Crystal record: K4Cl3F (Pm-3m)

This crystal was derived from KCl (Fm-3m) by replacing 25% of the Cl by F in an ordered pattern.

Method
PBEsol: plane-wave DFT (Quantum ESPRESSO), gave the structure
HSE06@PBE: hybrid DFT (GPAW), at the PBEsol geometry
PET-OMAD-S: machine-learned potential, relaxed for itself
LAK: meta-GGA DFT (VASP), at the PBEsol geometry

Computing times, on virtual CPUs of a shared server
Method | k-points | One run
PBEsol (Quantum ESPRESSO) | 4×4×4 | 2.6 min on 1 CPU
LAK (VASP) | 4×4×4 | not given
HSE06@PBE (GPAW) | 3×3×3 | not given
PET-OMAD-S | n/a | under 1 s on 1 CPU
One run is the wall time to compute the 8-atom cell from scratch, at fixed geometry with those k-points, plus any analysis of its bands, orbitals and charges, which differs between methods.

A machine-learned potential finds that this structure, once disturbed, distorts and gains at least 17 meV per atom.

Structure
The crystal is cubic (Pm-3m). Its primitive cell in fractional coordinates:
a, b, c = 6.071, 6.071, 6.071 Å; α, β, γ = 90°, 90°, 90°
F 0.5 0.5 0.5
Cl 0.5 0 0
Cl 0 0.5 0
Cl 0 0 0.5
K 0 0 0
K 0 0.5 0.5
K 0.5 0 0.5
K 0.5 0.5 0

Stability
At 0 K, PBEsol finds it unstable, with imaginary vibration at the zone centre (down to 96i cm⁻¹).

Properties
Band gap (eV): PBEsol gives 4.91, HSE06@PBE gives 6.80, LAK gives 5.57
Formation energy (eV/atom): PBEsol gives −2.116
Volume per atom (Å³): PBEsol gives 27.97, PET-OMAD-S gives 28.21
Bulk modulus (GPa): PBEsol gives 21, PET-OMAD-S gives 20
Harmonic-mean electron mass (m_e): PBEsol gives 0.468, LAK gives 0.478
Mean electronic permittivity: PBEsol gives 2.29
Shear modulus (GPa): PBEsol gives 11, PET-OMAD-S gives 11
Debye temperature from elasticity (K): PBEsol gives 252, PET-OMAD-S gives 252

In PBEsol the gap is direct in this ordered cell; the valence edge is mainly F p.